Relaxed structures: PbS

In PbS, one Pb atom in 16 was replaced by As, Ru or Ta. All runs used one cell of 32 atoms, in which the atoms and the lattice relaxed.

As substituting for Pb in PbS (Fm-3m), 1 in 16, relaxed in r2SCAN (VASP):
{"group": "R3m", "cell": {"a": 16.785, "c": 10.507}, "sites": [["As", "3a", 0, 0, 0.0434], ["Pb", "9b", 0.0009, 0.5004, 0.0069], ["Pb", "9b", 0.0831, 0.1661, 0.6709], ["Pb", "9b", 0.1699, 0.085, 0.3432], ["Pb", "18c", 0.0853, 0.4153, 0.6629], ["S", "3a", 0, 0, 0.5004], ["S", "9b", 0.0705, 0.141, 0.1477], ["S", "9b", 0.1669, 0.3338, 0.8316], ["S", "9b", 0.179, 0.0895, 0.8236], ["S", "18c", 0.0006, 0.2504, 0.5012]]}

As substituting for Pb in PbS (Fm-3m), 1 in 16, relaxed in PBEsol (VASP):
{"group": "R3m", "cell": {"a": 16.572, "c": 10.339}, "sites": [["As", "3a", 0, 0, 0.0357], ["Pb", "9b", 0.0829, 0.1657, 0.6699], ["Pb", "9b", 0.1669, 0.3338, 0.3395], ["Pb", "9b", 0.1695, 0.0848, 0.3403], ["Pb", "18c", 0.085, 0.4161, 0.6636], ["S", "3a", 0, 0, 0.5001], ["S", "9b", 0.072, 0.1439, 0.1467], ["S", "9b", 0.1668, 0.3337, 0.8328], ["S", "9b", 0.1734, 0.0867, 0.8261], ["S", "18c", 0.0831, 0.4161, 0.1661]]}

Ru substituting for Pb in PbS (Fm-3m), 1 in 16, relaxed in r2SCAN (VASP):
{"group": "R3m", "cell": {"a": 16.793, "c": 10.254}, "sites": [["Pb", "9b", 0.0834, 0.1668, 0.6695], ["Pb", "9b", 0.1625, 0.0812, 0.3278], ["Pb", "9b", 0.1732, 0.3464, 0.3545], ["Pb", "18c", 0.0016, 0.2484, 0.006], ["Ru", "3a", 0, 0, 0.0017], ["S", "3a", 0, 0, 0.4994], ["S", "9b", 0.0666, 0.1331, 0.134], ["S", "9b", 0.1572, 0.0786, 0.8435], ["S", "9b", 0.1667, 0.3335, 0.8335], ["S", "18c", 0.007, 0.2546, 0.4984]]}

Ru substituting for Pb in PbS (Fm-3m), 1 in 16, relaxed in PBEsol (VASP):
{"group": "R3m", "cell": {"a": 16.584, "c": 10.108}, "sites": [["Pb", "9b", 0.0834, 0.1667, 0.6688], ["Pb", "9b", 0.1629, 0.0815, 0.3279], ["Pb", "9b", 0.1758, 0.3516, 0.3567], ["Pb", "18c", 0.002, 0.2487, 0.0061], ["Ru", "3a", 0, 0, 0.9949], ["S", "3a", 0, 0, 0.499], ["S", "9b", 0, 0.5, 0.4993], ["S", "9b", 0.0661, 0.1322, 0.1302], ["S", "9b", 0.1494, 0.0747, 0.8494], ["S", "18c", 0.0051, 0.2531, 0.4982]]}

Ta substituting for Pb in PbS (Fm-3m), 1 in 16, spin-polarized, relaxed in r2SCAN (VASP):
{"group": "Im-3m", "cell": {"a": 11.876}, "sites": [["Pb", "6b", 0, 0, 0.5], ["Pb", "24h", 0, 0.249, 0.249], ["S", "8c", 0.25, 0.25, 0.25], ["S", "12d", 0, 0.25, 0.5], ["S", "12e", 0, 0, 0.2147], ["Ta", "2a", 0, 0, 0]]}

Ta substituting for Pb in PbS (Fm-3m), 1 in 16, spin-polarized, relaxed in PBEsol (VASP) (doubtful):
{"group": "Im-3m", "cell": {"a": 11.735}, "sites": [["Pb", "6b", 0, 0, 0.5], ["Pb", "24h", 0, 0.2496, 0.2496], ["S", "8c", 0.25, 0.25, 0.25], ["S", "12d", 0, 0.25, 0.5], ["S", "12e", 0, 0, 0.2128], ["Ta", "2a", 0, 0, 0]]}
